Relaxed structures: HfZr3O8

In HfZr3O8, one O atom in 16 (next to 1 Hf and 1 Zr) was replaced by N or F. All runs used one cell of 24 atoms, in which the atoms and the lattice relaxed.

N substituting for O (next to 1 Hf and 1 Zr) in HfZr3O8 (I-42m), 1 in 16, spin-polarized, relaxed in PBE (VASP):
24
Lattice="2.5884 -2.5884 5.2295 -2.5882 2.5882 5.2292 -5.1154 -5.1154 0" pbc="T T T"
O -3.882 -3.814 1.013
O -1.302 -1.233 1.013
Zr -5.086 -2.524 2.653
Zr -2.591 -0.029 2.653
O -3.777 -3.831 3.625
O -1.285 -1.338 3.625
O -1.261 -3.854 4.199
O -3.835 -1.28 4.207
O 1.308 -1.308 4.212
N -1.297 1.297 4.268
Hf -2.533 -2.582 5.207
Hf 2.578 -2.578 5.223
Zr 0.017 -0.017 5.22
O -3.827 -3.821 6.239
O -1.295 -1.288 6.239
O -1.276 -3.84 6.79
O -3.876 -1.239 6.793
O -1.305 1.305 6.787
O 1.271 -1.271 6.957
Zr -5.104 -2.543 7.826
Zr -2.572 -0.012 7.826
O -3.815 -3.798 8.854
O -1.318 -1.301 8.854
Zr -2.56 -2.556 10.448

F substituting for O (next to 1 Hf and 1 Zr) in HfZr3O8 (I-42m), 1 in 16, spin-polarized, relaxed in PBE (VASP):
24
Lattice="2.3939 -2.4799 5.2001 -2.4758 2.3906 5.1964 -5.4814 -5.4822 0.0847" pbc="T T T"
Zr -2.917 -2.904 0.099
Hf -0.272 -0.139 0.17
O -4.271 -4.276 1.049
O -1.564 -1.508 1.089
Zr -0.342 -2.76 2.603
O -3.908 -3.839 3.603
O -1.081 -1.004 3.585
O -1.298 -3.673 4.312
O -3.688 -1.283 4.322
O -3.959 -6.429 4.364
F -6.454 -3.942 4.366
Hf -2.974 -2.951 5.329
Zr -0.188 -0.302 5.341
O -4.325 -4.297 6.245
O -1.578 -1.598 6.293
O -1.443 1.027 6.726
O -1.75 -4.162 6.799
O -4.165 -1.731 6.834
O 1.032 -1.413 6.809
Zr -3.059 -5.49 7.724
Zr -5.566 -3.116 7.808
Zr -0.416 -2.837 7.8
O -3.863 -3.903 8.765
O -1.096 -1.14 8.817
